Monoclinic Li2LaInTe4 from first principles

Li2LaInTe4 was built from Li2LaYTe4 (P2/m) by replacing Y by In.

r2SCAN: meta-GGA DFT (our DFT code), gave the structure
HSE06: hybrid DFT (VASP), at the r2SCAN geometry
PBEsol: plane-wave DFT (our DFT code), relaxed for itself

Computing times, on virtual CPUs of a shared AMD EPYC server
Method | k-points | One run
r2SCAN (our DFT code) | 4×6×4 | 62 s on 1 CPU
PBEsol (our DFT code) | 4×6×4 | 37 s on 1 CPU
r2SCAN+D3(BJ) (our DFT code) | 4×6×4 | 44 s on 1 CPU
mTASK (VASP) | 4×6×4 | not given
HSE06 (VASP) | 2×4×2 | not given
HISS (our DFT code) | 2×4×2 | 98 s on 1 CPU
One run is the wall time to compute the 8-atom cell from scratch, at fixed geometry with those k-points, plus any analysis of its bands, orbitals and charges, which differs between methods.

A machine-learned potential finds that this structure, once disturbed, distorts and gains at least 6 meV per atom. Spin-orbit coupling is left out of the properties listed below, though the crystal holds Te.

The crystal is monoclinic (P2/m). Its primitive cell in extended XYZ format, in Å:
8
Lattice="7.5214 0 0.0869 0 4.387 0 -2.5446 0 7.2033" pbc="T T T"
Li 0 0 0
Li -1.272 2.193 3.602
In 2.488 0 3.645
Te -0.173 0 5.394
Te 5.15 0 1.897
Te 1.216 2.193 2.042
Te 3.76 2.193 5.248
La 3.761 2.193 0.043

Li has 6 Te at 2.94 to 3.23 Å; La has 6 Te at 3.19 to 3.24 Å; In has 6 Te at 3.00 to 3.18 Å.

Property | Method and value
Band gap (eV) | r2SCAN gives 0.30, HSE06 gives 0.54, PBEsol gives 0.00
Formation energy (eV/atom) | r2SCAN gives −1.101, PBEsol gives −0.899
Volume per atom (Å³) | r2SCAN gives 29.83, PBEsol gives 28.26
Bulk modulus (GPa) | PBEsol gives 33
Harmonic-mean electron mass (m_e) | r2SCAN gives 1.155
Harmonic-mean hole mass (m_e) | r2SCAN gives 0.50

In r2SCAN the valence edge is mainly Te p; the conduction edge is mainly Te p and In s. mTASK in the program VASP disagrees on the harmonic-mean electron mass, giving 0.570 m_e.

At 0 K, PBEsol finds no imaginary vibration at the zone centre.